Relaxed structures: FePt2

Films of FePt2 were cut with (10-10) or (11-20) faces. Each has the bulk's composition, and bare surfaces. The in-plane lattice was held at the bulk's, and all atoms relaxed.

FePt2 (P63/mmc), spin-polarized, relaxed in r2SCAN:
{"group": "P6_3/mmc", "cell": {"a": 4.352, "c": 5.349}, "sites": [["Fe", "2c", "1/3", "2/3", 0.25], ["Pt", "2a", 0, 0, 0], ["Pt", "2d", "1/3", "2/3", 0.75]]}

FePt2 (P63/mmc), spin-polarized, relaxed in PBEsol:
{"group": "P6_3/mmc", "cell": {"a": 4.309, "c": 5.313}, "sites": [["Fe", "2c", "1/3", "2/3", 0.25], ["Pt", "2a", 0, 0, 0], ["Pt", "2d", "1/3", "2/3", 0.75]]}

The (10-10) surface of FePt2 (P63/mmc), 14.9 Å film, spin-polarized, relaxed in r2SCAN:
24
Lattice="4.3521 0 0 0 5.349 0 0 0 26.6868" pbc="T T F"
Fe 0 1.337 6.546
Pt 0 4.012 6.611
Pt 2.176 0.017 7.502
Pt 2.176 2.657 7.502
Pt 0 1.337 8.971
Fe 0 4.012 9.018
Fe 2.176 1.337 10.16
Pt 2.176 4.012 10.244
Pt 0 0.001 11.458
Pt 0 2.674 11.458
Pt 2.176 1.337 12.691
Fe 2.176 4.012 12.737
Fe 0 1.337 13.95
Pt 0 4.012 13.995
Pt 2.176 2.675 15.229
Pt 2.176 5.348 15.229
Pt 0 1.337 16.442
Fe 0 4.012 16.527
Fe 2.176 1.337 17.669
Pt 2.176 4.012 17.716
Pt 0 2.692 19.185
Pt 0 5.332 19.185
Pt 2.176 1.337 20.076
Fe 2.176 4.012 20.141

The (10-10) surface of FePt2 (P63/mmc), 14.9 Å film, spin-polarized, relaxed in PBEsol:
24
Lattice="4.3092 0 0 0 5.3131 0 0 0 26.6868" pbc="T T F"
Fe 0 1.328 6.607
Pt 0 3.985 6.65
Pt 2.155 0.015 7.581
Pt 2.155 2.641 7.581
Pt 0 1.328 9.012
Fe 0 3.985 9.043
Fe 2.155 1.328 10.201
Pt 2.155 3.985 10.252
Pt 0 2.657 11.477
Pt 0 5.312 11.477
Pt 2.155 1.328 12.706
Fe 2.155 3.985 12.731
Fe 0 1.328 13.956
Pt 0 3.985 13.981
Pt 2.155 0.001 15.21
Pt 2.155 2.656 15.21
Pt 0 1.328 16.435
Fe 0 3.985 16.485
Fe 2.155 1.328 17.643
Pt 2.155 3.985 17.675
Pt 0 2.672 19.106
Pt 0 5.298 19.106
Pt 2.155 1.328 20.036
Fe 2.155 3.985 20.08

The (11-20) surface of FePt2 (P63/mmc), 8.6 Å film, spin-polarized, relaxed in r2SCAN:
24
Lattice="5.349 0 0 0 7.5381 0 0 0 19.4653" pbc="T T F"
Pt 1.337 1.333 6.471
Fe 4.012 1.314 6.493
Pt 0 3.769 6.539
Pt 2.675 3.769 6.539
Fe 1.337 6.224 6.493
Pt 4.012 6.205 6.471
Pt 0 0 8.55
Pt 2.675 0 8.55
Fe 1.337 2.574 8.605
Fe 4.012 4.964 8.605
Pt 4.012 2.474 8.743
Pt 1.337 5.064 8.743
Pt 1.337 1.295 10.722
Pt 4.012 6.243 10.722
Fe 4.012 1.195 10.861
Pt 0 3.769 10.916
Pt 2.675 3.769 10.916
Fe 1.337 6.343 10.861
Pt 0 0 12.927
Pt 2.675 0 12.927
Pt 4.012 2.436 12.994
Fe 1.337 2.455 12.972
Pt 1.337 5.102 12.994
Fe 4.012 5.083 12.972

The (11-20) surface of FePt2 (P63/mmc), 8.6 Å film, spin-polarized, relaxed in PBEsol:
24
Lattice="5.3131 0 0 0 7.4638 0 0 0 19.4653" pbc="T T F"
Pt 1.328 1.31 6.499
Fe 3.985 1.314 6.508
Fe 1.328 6.15 6.508
Pt 3.985 6.154 6.499
Pt 0 3.732 6.583
Pt 2.657 3.732 6.583
Pt 0 0 8.564
Pt 2.657 0 8.564
Fe 1.328 2.54 8.619
Fe 3.985 4.924 8.619
Pt 3.985 2.455 8.74
Pt 1.328 5.009 8.74
Pt 1.328 1.277 10.725
Pt 3.985 6.187 10.725
Fe 3.985 1.192 10.846
Fe 1.328 6.272 10.846
Pt 0 3.732 10.901
Pt 2.657 3.732 10.901
Pt 0 0 12.882
Pt 2.657 0 12.882
Fe 1.328 2.418 12.958
Pt 3.985 2.422 12.967
Pt 1.328 5.042 12.967
Fe 3.985 5.046 12.958
